Relaxed structures: SnC

One point defect at a time was put into SnC: C vacancy (site 1 of 2); Sn vacancy (site 1 of 2); Sn vacancy (site 2 of 2). The perfect cell has 32 atoms. Its lattice was held, and the atoms relaxed.

A neutral C vacancy (site 1 of 2) in SnC (P63mc), 32-atom cell, spin-polarized, relaxed in PBEsol (VASP):
{"group": "P3m1", "cell": {"a": 7.112, "c": 11.629}, "sites": [["C", "1b", "1/3", "2/3", 0.249], ["C", "1c", "2/3", "1/3", 0.0008], ["C", "1c", "2/3", "1/3", 0.5003], ["C", "3d", 0.1659, 0.3318, 0.9998], ["C", "3d", 0.1665, 0.333, 0.5012], ["C", "3d", 0.3331, 0.1666, 0.25], ["C", "3d", 0.5004, 0.0008, 0.7506], ["Sn", "1a", 0, 0, 0.9288], ["Sn", "1b", "1/3", "2/3", 0.4384], ["Sn", "1c", "2/3", "1/3", 0.1881], ["Sn", "1c", "2/3", "1/3", 0.6875], ["Sn", "3d", 0.0003, 0.5002, 0.9386], ["Sn", "3d", 0.1645, 0.329, 0.6897], ["Sn", "3d", 0.1662, 0.3324, 0.1873], ["Sn", "3d", 0.3333, 0.1667, 0.4379]]}

A neutral Sn vacancy (site 1 of 2) in SnC (P63mc), 32-atom cell, spin-polarized, relaxed in PBEsol (VASP):
{"group": "P3m1", "cell": {"a": 7.112, "c": 11.629}, "sites": [["C", "1a", 0, 0, 0.7368], ["C", "1b", "1/3", "2/3", 0.2553], ["C", "1c", "2/3", "1/3", 0.0009], ["C", "1c", "2/3", "1/3", 0.4986], ["C", "3d", 0.1665, 0.3329, 0.5012], ["C", "3d", 0.1833, 0.3667, 0.0047], ["C", "3d", 0.3329, 0.1664, 0.2498], ["C", "3d", 0.5007, 0.0014, 0.7483], ["Sn", "1b", "1/3", "2/3", 0.441], ["Sn", "1c", "2/3", "1/3", 0.1882], ["Sn", "1c", "2/3", "1/3", 0.6853], ["Sn", "3d", 0.1664, 0.3328, 0.69], ["Sn", "3d", 0.1673, 0.3346, 0.188], ["Sn", "3d", 0.3323, 0.1662, 0.4382], ["Sn", "3d", 0.5027, 0.0053, 0.9344]]}

A neutral Sn vacancy (site 2 of 2) in SnC (P63mc), 32-atom cell, spin-polarized, relaxed in PBEsol (VASP):
{"group": "P3m1", "cell": {"a": 7.112, "c": 11.629}, "sites": [["C", "1a", 0, 0, 0.2503], ["C", "1b", "1/3", "2/3", 0.4857], ["C", "1b", "1/3", "2/3", 0.9992], ["C", "1c", "2/3", "1/3", 0.7511], ["C", "3d", 0.1486, 0.2973, 0.7551], ["C", "3d", 0.3342, 0.1671, 0.4987], ["C", "3d", 0.3343, 0.1671, 0.0024], ["C", "3d", 0.5, 0.0001, 0.2496], ["Sn", "1a", 0, 0, 0.438], ["Sn", "1b", "1/3", "2/3", 0.1887], ["Sn", "1c", "2/3", "1/3", 0.9397], ["Sn", "3d", 0.0009, 0.5004, 0.4385], ["Sn", "3d", 0.1656, 0.3311, 0.9382], ["Sn", "3d", 0.3338, 0.1669, 0.1889], ["Sn", "3d", 0.3386, 0.1693, 0.6843]]}
